Relaxed structures: Ru3Ga4

In strained Ru3Ga4, one Ga atom in 20 (6-fold site) was replaced by Al or Hg. All runs used one cell of 35 atoms, in which the atoms and the lattice normal to the strained plane relaxed.

Ru3Ga4 (P-1), under -0.5% of biaxial strain in the (100) plane, relaxed in PBEsol:
{"group": "P-1", "cell": {"a": 4.047, "b": 5.072, "c": 6.19, "alpha": 109.04, "beta": 109.03, "gamma": 90.0}, "sites": [["Ga", "2i", 0.1749, 0.8125, 0.3501], ["Ga", "2i", 0.4411, 0.6876, 0.8821], ["Ru", "1a", 0, 0, 0], ["Ru", "2i", 0.213, 0.3426, 0.4258]]}

Al substituting for Ga (6-fold site) in Ru3Ga4 (P-1), under -0.5% of biaxial strain in the (100) plane, 1 in 20, relaxed in PBEsol:
35
Lattice="-6.0736 -2.0172 -5.4975 6.0671 3.0545 -5.4825 2.0202 -7.089 -5.501" pbc="T T T"
Ga 2.015 -4.39 -14.561
Ga 0.016 -5.696 -12.888
Ga -2.036 -7.765 -11.641
Ga 2.021 -2.71 -11.631
Ru -0.015 -4.028 -10.989
Ru 4.054 -4.03 -10.985
Ga -2.028 -5.389 -10.344
Al 2.02 -5.339 -10.34
Ga 2.012 -0.318 -10.338
Ga 0.009 -7.444 -9.083
Ga -0.007 -2.376 -9.059
Ga 4.048 -2.379 -9.056
Ru -4.054 -4.914 -8.651
Ru -0.005 -4.912 -8.65
Ru 4.049 -4.914 -8.644
Ru -0.004 0.163 -8.638
Ru 4.037 0.161 -8.643
Ru 2.021 -6.213 -7.85
Ru -2.022 -6.211 -7.843
Ru -2.033 -1.141 -7.834
Ru 2.02 -1.143 -7.835
Ru 6.059 -1.135 -7.824
Ga -2.047 -3.677 -7.421
Ga 2.021 -3.677 -7.429
Ga 2.011 1.394 -7.393
Ga 0.009 -5.727 -6.15
Ga -0.003 -0.686 -6.14
Ga 4.03 -0.658 -6.14
Ru -2.032 -2.021 -5.498
Ru 2.024 -2.027 -5.495
Ru 6.064 3.054 -5.48
Ga -0.006 -3.362 -4.847
Ga 4.048 1.699 -4.837
Ga 2.002 -0.355 -3.587
Ga -0.001 -1.658 -1.917

Hg substituting for Ga (6-fold site) in Ru3Ga4 (P-1), under -0.5% of biaxial strain in the (100) plane, 1 in 20, relaxed in PBEsol:
35
Lattice="-6.0697 -2.0048 -5.5131 6.071 3.0669 -5.5175 2.0241 -7.0766 -5.5111" pbc="T T T"
Ga 2.03 -4.335 -14.582
Ga -0.043 -5.629 -12.974
Ga -2.002 -7.715 -11.7
Ga 2.024 -2.685 -11.658
Ru -4.03 -9.045 -11.003
Ru -0.04 -3.959 -11.013
Ru 4.085 -3.959 -11.015
Hg 2.017 -5.708 -10.602
Ga 2.001 -0.299 -10.359
Ga -1.996 -5.397 -10.349
Ga -0.002 -7.406 -9.057
Ga -0.008 -2.31 -9.119
Ga 4.06 -2.321 -9.091
Ru -4.029 -4.876 -8.657
Ru 4.029 -4.854 -8.707
Ru 0.014 -4.848 -8.685
Ru -0.006 0.22 -8.658
Ru 4.05 0.212 -8.662
Ru -2.062 -1.093 -7.891
Ru 2.048 -1.103 -7.881
Ru -2.007 -6.16 -7.834
Ru 2.023 -6.172 -7.809
Ru 6.074 -1.087 -7.837
Ga -1.997 -3.616 -7.453
Ga 2.037 -3.624 -7.459
Ga 2.029 1.442 -7.447
Ga 0.005 -0.981 -6.33
Ga 0.014 -5.696 -6.161
Ga 4.01 -0.667 -6.161
Ru 2.046 -2.053 -5.457
Ru -2.054 -2.021 -5.478
Ga 4.068 1.746 -4.863
Ga -0.015 -3.36 -4.813
Ga 2.006 -0.34 -3.562
Ga 0.01 -1.631 -1.903
